Relaxed structures from a DFT study of interstitial Cu in GaP (F-43m)

They can include metastable forms, forms that only their symmetry keeps from distorting, and reference structures, such as a clean host or a free molecule. Many lattices were held, and may come from another functional.

A supercell with the defect (1 Cu, 32 Ga and 32 P atoms, charge +1), relaxed in r2SCAN:
65
Lattice="0 10.9335 0 -10.9335 0 0 0 0 10.9335" pbc="T T T"
Ga -5.467 -0.001 0.002
Ga -8.195 2.738 0.006
Ga -2.769 2.768 0.036
Ga -5.467 5.466 0.004
Ga -0.001 5.466 0.002
Ga -8.165 8.164 0.036
Ga -2.739 8.194 0.006
Ga 0 -0.001 0.059
P -9.556 1.377 1.373
P -4.104 1.362 1.37
P -6.831 4.102 1.368
P -1.361 4.105 1.37
P -9.571 6.83 1.37
P -4.101 6.832 1.368
P -6.828 9.572 1.37
P -1.376 9.558 1.373
Ga -8.199 -0.001 2.734
Ga -2.736 -0.001 2.734
Ga -5.467 2.736 2.734
Ga -0.001 2.734 2.734
Ga -8.197 5.466 2.734
Ga -2.738 5.466 2.734
Ga -5.467 8.196 2.734
Ga -0.001 8.198 2.734
P -6.828 1.363 4.095
P -1.376 1.377 4.092
P -9.571 4.105 4.095
P -4.101 4.102 4.098
P -6.831 6.832 4.098
P -1.361 6.829 4.095
P -9.556 9.558 4.092
P -4.104 9.572 4.095
Ga 0 -0.001 5.409
Ga -8.165 2.768 5.432
Ga -2.77 8.164 5.431
Ga -5.467 -0.001 5.465
Ga -2.739 2.738 5.462
Ga -5.467 5.466 5.463
Ga -0.001 5.466 5.465
Ga -8.195 8.194 5.462
P -9.549 1.384 6.816
P -4.107 1.377 6.823
P -6.828 4.105 6.837
P -1.376 4.108 6.823
P -9.556 6.826 6.823
P -4.104 6.829 6.837
P -1.383 9.55 6.816
P -6.825 9.558 6.823
Ga -8.142 -0.001 8.201
Ga -2.792 -0.001 8.201
Ga -5.467 2.734 8.201
Ga 0 2.791 8.201
Ga -8.199 5.466 8.201
Ga -2.736 5.466 8.201
Ga -0.001 8.14 8.201
Ga -5.467 8.198 8.201
Cu 0 10.932 8.198
P -6.825 1.377 9.576
P -1.383 1.384 9.583
P -9.556 4.108 9.576
P -4.104 4.105 9.561
P -6.828 6.83 9.561
P -1.376 6.826 9.576
P -9.55 9.55 9.582
P -4.107 9.558 9.576

A supercell with the defect (1 Cu, 108 Ga and 108 P atoms, charge +1), relaxed in r2SCAN:
217
Lattice="0 16.4002 0 -16.4002 0 0 0 0 16.4002" pbc="T T T"
Ga -10.923 -0.001 0.003
Ga -5.478 0.001 0.004
Ga -13.66 2.74 0.007
Ga -8.2 2.736 0.002
Ga -2.773 2.772 0.04
Ga -10.931 5.469 0.001
Ga -5.473 5.472 0.004
Ga -0.001 5.477 0.004
Ga -13.664 8.2 0.002
Ga -8.2 8.2 0.002
Ga -2.736 8.2 0.002
Ga -10.928 10.927 0.004
Ga -5.47 10.93 0.001
Ga 0.001 10.922 0.004
Ga -13.628 13.627 0.04
Ga -8.2 13.664 0.002
Ga -2.741 13.659 0.008
Ga -0.001 -0.001 0.064
P -15.023 1.377 1.378
P -9.565 1.368 1.369
P -4.107 1.361 1.374
P -12.297 4.103 1.37
P -6.834 4.101 1.368
P -1.361 4.107 1.373
P -15.032 6.835 1.369
P -9.566 6.834 1.367
P -4.101 6.834 1.368
P -12.299 9.566 1.368
P -6.834 9.566 1.368
P -1.368 9.564 1.37
P -15.039 12.293 1.374
P -9.566 12.299 1.368
P -4.104 12.296 1.371
P -12.293 15.039 1.373
P -6.836 15.032 1.37
P -1.378 15.022 1.379
Ga -13.663 -0.001 2.744
Ga -8.2 0 2.736
Ga -2.737 0.001 2.745
Ga -10.931 2.734 2.736
Ga -5.473 2.737 2.739
Ga -0.001 2.737 2.744
Ga -13.666 5.469 2.736
Ga -8.201 5.468 2.735
Ga -2.737 5.472 2.739
Ga -10.932 8.2 2.735
Ga -5.468 8.2 2.735
Ga 0 8.2 2.736
Ga -13.663 10.927 2.739
Ga -8.2 10.932 2.735
Ga -2.734 10.931 2.736
Ga -10.928 13.663 2.739
Ga -5.47 13.665 2.736
Ga 0.001 13.663 2.745
P -12.297 1.368 4.102
P -6.835 1.366 4.101
P -1.367 1.367 4.103
P -15.032 4.103 4.102
P -9.566 4.101 4.1
P -4.101 4.101 4.101
P -12.299 6.834 4.1
P -6.834 6.834 4.1
P -1.367 6.835 4.102
P -15.034 9.565 4.102
P -9.567 9.566 4.1
P -4.101 9.566 4.101
P -12.299 12.299 4.101
P -6.834 12.299 4.101
P -1.368 12.297 4.103
P -15.033 15.033 4.103
P -9.565 15.034 4.102
P -4.103 15.032 4.103
Ga -10.931 0 5.467
Ga -5.469 0 5.467
Ga 0 0 5.467
Ga -13.664 2.736 5.466
Ga -8.2 2.735 5.466
Ga -2.736 2.736 5.467
Ga -10.931 5.469 5.466
Ga -5.468 5.468 5.467
Ga 0 5.469 5.467
Ga -13.665 8.2 5.466
Ga -8.2 8.2 5.467
Ga -2.735 8.2 5.467
Ga -10.932 10.932 5.467
Ga -5.468 10.932 5.466
Ga 0 10.931 5.467
Ga -13.664 13.664 5.467
Ga -8.2 13.665 5.467
Ga -2.736 13.664 5.467
P -15.033 1.367 6.83
P -9.565 1.366 6.831
P -4.103 1.368 6.831
P -12.299 4.101 6.832
P -6.834 4.101 6.833
P -1.368 4.103 6.831
P -15.034 6.835 6.831
P -9.566 6.834 6.833
P -4.101 6.834 6.833
P -12.299 9.566 6.833
P -6.834 9.566 6.833
P -1.367 9.565 6.832
P -15.032 12.297 6.831
P -9.566 12.299 6.833
P -4.101 12.299 6.833
P -12.297 15.032 6.831
P -6.835 15.034 6.832
P -1.367 15.033 6.831
Ga -13.663 0.002 8.189
Ga -8.2 0 8.198
Ga -2.737 -0.001 8.189
Ga -16.398 2.737 8.189
Ga -10.927 2.738 8.193
Ga -5.469 2.734 8.198
Ga -13.662 5.473 8.193
Ga -8.199 5.469 8.198
Ga -2.734 5.469 8.198
Ga -10.931 8.201 8.198
Ga -5.468 8.199 8.198
Ga 0 8.2 8.198
Ga -13.666 10.931 8.198
Ga -8.201 10.932 8.198
Ga -2.737 10.927 8.194
Ga -10.931 13.666 8.198
Ga -5.473 13.663 8.194
Ga -0.001 13.663 8.189
P -12.292 1.362 9.559
P -6.835 1.368 9.564
P -1.377 1.378 9.555
P -15.038 4.108 9.559
P -9.565 4.101 9.565
P -4.103 4.103 9.563
P -12.299 6.835 9.565
P -6.834 6.834 9.566
P -1.368 6.836 9.564
P -15.032 9.565 9.564
P -9.566 9.566 9.566
P -4.101 9.566 9.566
P -12.297 12.297 9.563
P -6.834 12.299 9.566
P -1.361 12.293 9.56
P -15.023 15.023 9.555
P -9.564 15.032 9.564
P -4.107 15.039 9.56
Ga -10.922 0.002 10.929
Ga -5.477 -0.001 10.93
Ga 0 0 10.87
Ga -8.199 2.736 10.931
Ga -2.74 2.74 10.927
Ga -13.626 2.774 10.892
Ga -16.398 5.478 10.929
Ga -10.927 5.473 10.929
Ga -5.469 5.469 10.932
Ga -13.664 8.201 10.931
Ga -8.2 8.2 10.931
Ga -2.736 8.2 10.931
Ga -10.931 10.931 10.933
Ga -5.473 10.927 10.929
Ga -0.001 10.923 10.93
Ga -2.773 13.627 10.895
Ga -13.66 13.66 10.927
Ga -8.2 13.664 10.931
P -15.015 1.385 12.281
P -9.564 1.367 12.299
P -4.112 1.377 12.289
P -12.292 4.108 12.305
P -6.835 4.103 12.299
P -1.377 4.112 12.289
P -15.033 6.836 12.299
P -9.565 6.835 12.3
P -4.103 6.836 12.299
P -12.298 9.565 12.299
P -6.835 9.565 12.3
P -1.367 9.564 12.3
P -15.023 12.289 12.289
P -9.565 12.298 12.299
P -4.107 12.293 12.306
P -12.288 15.023 12.289
P -6.836 15.033 12.3
P -1.384 15.016 12.284
Cu -16.396 0.004 13.663
Ga -13.604 0 13.667
Ga -8.2 0 13.667
Ga -2.797 -0.001 13.667
Ga -10.922 2.737 13.665
Ga -5.477 2.737 13.668
Ga 0 2.796 13.667
Ga -13.663 5.478 13.665
Ga -8.2 5.469 13.667
Ga -2.737 5.477 13.668
Ga -10.931 8.2 13.667
Ga -5.469 8.2 13.667
Ga 0 8.2 13.667
Ga -13.663 10.923 13.668
Ga -8.2 10.931 13.667
Ga -2.737 10.922 13.666
Ga -0.001 13.603 13.667
Ga -10.923 13.663 13.668
Ga -5.478 13.663 13.666
P -12.288 1.378 15.044
P -6.836 1.367 15.034
P -15.023 4.112 15.044
P -9.564 4.103 15.035
P -4.107 4.107 15.028
P -12.297 6.836 15.035
P -6.835 6.835 15.033
P -1.367 6.836 15.034
P -15.033 9.564 15.034
P -9.565 9.565 15.033
P -4.103 9.564 15.035
P -12.293 12.293 15.028
P -6.836 12.297 15.035
P -1.378 12.288 15.045
P -9.564 15.033 15.034
P -4.112 15.022 15.045
P -1.384 1.383 15.051
P -15.017 15.016 15.051

A supercell with the defect (1 Cu, 32 Ga and 32 P atoms, charge +1), relaxed in HSE06 with r2SCAN's correction to the forces for the k-mesh:
65
Lattice="0 10.9251 0 -10.9251 0 0 0 0 10.9251" pbc="T T T"
Ga -5.463 0 0.002
Ga -8.189 2.736 0.005
Ga -2.77 2.769 0.038
Ga -5.463 5.462 0.004
Ga 0 5.462 0.002
Ga -8.155 8.155 0.038
Ga -2.736 8.188 0.005
Ga 0 -0.001 0.058
P -9.549 1.376 1.373
P -4.101 1.361 1.37
P -6.826 4.099 1.367
P -1.36 4.102 1.37
P -9.564 6.824 1.37
P -4.098 6.827 1.367
P -6.822 9.565 1.37
P -1.374 9.55 1.372
Ga -8.193 -0.001 2.732
Ga -2.733 0 2.731
Ga -5.463 2.735 2.732
Ga 0 2.732 2.732
Ga -8.19 5.462 2.732
Ga -2.736 5.462 2.731
Ga -5.463 8.189 2.731
Ga 0 8.192 2.731
P -6.822 1.361 4.091
P -1.375 1.375 4.089
P -9.564 4.102 4.091
P -4.098 4.099 4.095
P -6.826 6.827 4.095
P -1.36 6.823 4.091
P -9.549 9.55 4.089
P -4.102 9.565 4.091
Ga 0 0 5.405
Ga -8.156 2.769 5.424
Ga -2.77 8.155 5.424
Ga -5.463 -0.001 5.461
Ga -2.737 2.736 5.458
Ga -5.463 5.462 5.459
Ga 0 5.462 5.461
Ga -8.189 8.188 5.458
P -9.537 1.388 6.806
P -4.104 1.375 6.818
P -6.822 4.102 6.832
P -1.374 4.105 6.818
P -9.549 6.821 6.818
P -4.101 6.823 6.832
P -1.386 9.538 6.806
P -6.82 9.55 6.818
Ga -8.137 0 8.194
Ga -2.789 -0.001 8.194
Ga -5.463 2.732 8.194
Ga 0 2.788 8.194
Ga -8.193 5.462 8.194
Ga -2.733 5.462 8.194
Ga 0 8.134 8.194
Ga -5.463 8.192 8.194
Cu -0.003 10.92 8.195
P -6.82 1.375 9.568
P -1.386 1.388 9.58
P -9.549 4.105 9.568
P -4.102 4.102 9.554
P -6.822 6.823 9.554
P -1.375 6.821 9.569
P -9.538 9.538 9.58
P -4.104 9.55 9.568

A supercell with the defect (1 Cu, 32 Ga and 32 P atoms, charge +1), relaxed in PBEsol with r2SCAN's correction to the forces for the k-mesh:
65
Lattice="0 10.9486 0 -10.9486 0 0 0 0 10.9486" pbc="T T T"
Ga -5.475 -0.001 0.001
Ga -8.206 2.742 0.006
Ga -2.774 2.771 0.037
Ga -5.475 5.474 0.004
Ga -0.001 5.473 0.001
Ga -8.177 8.175 0.037
Ga -2.743 8.205 0.006
Ga 0 0 0.053
P -9.569 1.379 1.374
P -4.11 1.362 1.373
P -6.84 4.108 1.37
P -1.362 4.111 1.372
P -9.586 6.838 1.373
P -4.107 6.841 1.37
P -6.838 9.586 1.372
P -1.377 9.571 1.374
Ga -8.212 -0.001 2.737
Ga -2.738 -0.001 2.738
Ga -5.475 2.74 2.738
Ga 0 2.737 2.737
Ga -8.208 5.474 2.738
Ga -2.741 5.473 2.738
Ga -5.475 8.207 2.737
Ga -0.001 8.211 2.738
P -6.837 1.363 4.1
P -1.377 1.379 4.098
P -9.585 4.111 4.1
P -4.107 4.108 4.103
P -6.84 6.842 4.103
P -1.362 6.839 4.1
P -9.569 9.571 4.098
P -4.11 9.586 4.1
Ga 0 -0.001 5.421
Ga -8.177 2.772 5.439
Ga -2.775 8.174 5.439
Ga -5.474 -0.001 5.474
Ga -2.743 2.742 5.469
Ga -5.475 5.473 5.471
Ga 0 5.474 5.474
Ga -8.206 8.205 5.469
P -9.564 1.384 6.827
P -4.111 1.379 6.832
P -6.837 4.111 6.848
P -1.377 4.113 6.832
P -9.569 6.837 6.832
P -4.11 6.838 6.849
P -6.835 9.571 6.832
P -1.384 9.564 6.825
Ga -8.158 -0.001 8.212
Ga -2.791 -0.001 8.212
Ga -5.474 2.737 8.212
Ga 0 2.79 8.212
Ga -8.211 5.474 8.212
Ga -2.738 5.473 8.212
Ga -5.475 8.211 8.212
Ga 0 8.156 8.212
Cu -0.002 10.945 8.211
P -6.835 1.379 9.589
P -1.383 1.386 9.595
P -9.569 4.113 9.589
P -4.11 4.111 9.574
P -6.838 6.839 9.574
P -1.378 6.837 9.589
P -9.563 9.565 9.594
P -4.111 9.571 9.589
